NaLuRhSb (P-43m)

This crystal was modelled from LiScRhSb (F-43m) by replacing Sc by Lu, then replacing Li by Na, then rearranging the Na and Rh atoms into a pattern of space group P-43m.

Method
The geometry is from r2SCAN (our DFT code, 500 eV cutoff) under symmetry constraints. Single-point runs followed with the hybrid HSE06 (our DFT code). Values from PBEsol (our DFT code) follow a separate relaxation.

Computing times, on virtual CPUs of a shared AMD EPYC server
Method | k-points | One run
r2SCAN (our DFT code) | 5×5×5 | 1.9 min on 1 CPU
r2SCAN (VASP) | 5×5×5 | not given
PBEsol (our DFT code) | 5×5×5 | 66 s on 1 CPU
SCAN (VASP) | 5×5×5 | not given
mBEEF (VASP) | 5×5×5 | not given
HSE06 (our DFT code) | 5×5×5 | 1.8 min on 12 CPUs
PBEsol+DMFT (w2dynamics) | 6×6×6 | not given
One run is the wall time to compute the 16-atom cell from scratch, at fixed geometry with those k-points, plus any analysis of its bands, orbitals and charges, which differs between methods. DMFT's k-points and times are for primitive cells, which can have fewer atoms, and one run covers its bands and all the iterations of its loop.

A machine-learned potential finds that this structure, once disturbed, distorts and gains at least 71 meV per atom. HSE06 tends to make a metal's bands too wide and its moments too large, so a GGA is often nearer to measurement. The density of states is a broadened average over interpolated bands, and can be 20% or more from the value at the Fermi level itself.

Structure
The crystal is cubic (P-43m). Its primitive cell in POSCAR format:
NaLuRhSb
1.0
-6.9219 0 0
0 0.0031 6.9219
0 6.9219 -0.0031
Na Rh Lu Sb
4 4 4 4
Direct
0.0001 0.5 0.5
0.0001 0 0
0.5001 0.5 0
0.0001 0.5 0
0.5001 0 0.5
0.5001 0.5 0.5
0.5001 0 0
0.0001 0 0.5
0.2818 0.7817 0.7183
0.2818 0.2183 0.2817
0.7184 0.7817 0.2817
0.7184 0.2183 0.7183
0.745 0.2449 0.2551
0.745 0.7551 0.7449
0.2551 0.2449 0.7449
0.2551 0.7551 0.2551

Stability
At 0 K, PBEsol finds it unstable, with imaginary vibration at the zone centre (down to 60i cm⁻¹). In r2SCAN another ordering, of space group F-43m, lies 132 meV/atom lower.

Properties
Formation energy (eV/atom): r2SCAN gives −0.514, PBEsol gives −0.425
Volume per atom (Å³): r2SCAN gives 20.73, PBEsol gives 20.30
Density of states within 0.4 eV of E_F (states/eV per atom): r2SCAN gives 0.30, HSE06 gives 0.15, PBEsol gives 0.35

It has no band gap in r2SCAN, and the states at the Fermi level are mainly Rh d and Lu d. It has none in HSE06 either. Dynamical mean-field theory (PBEsol+DMFT in w2dynamics; U = 4.5 eV and J = 0.67 eV on Rh d; a static U of 2 eV on Sb p; no 4f states) describes the paramagnet at 600 K. Such results depend on U and J, and some true Mott insulators stay metals. The paramagnet is a Fermi liquid. It has a mass enhancement of 1.1 and no large unscreened d moment.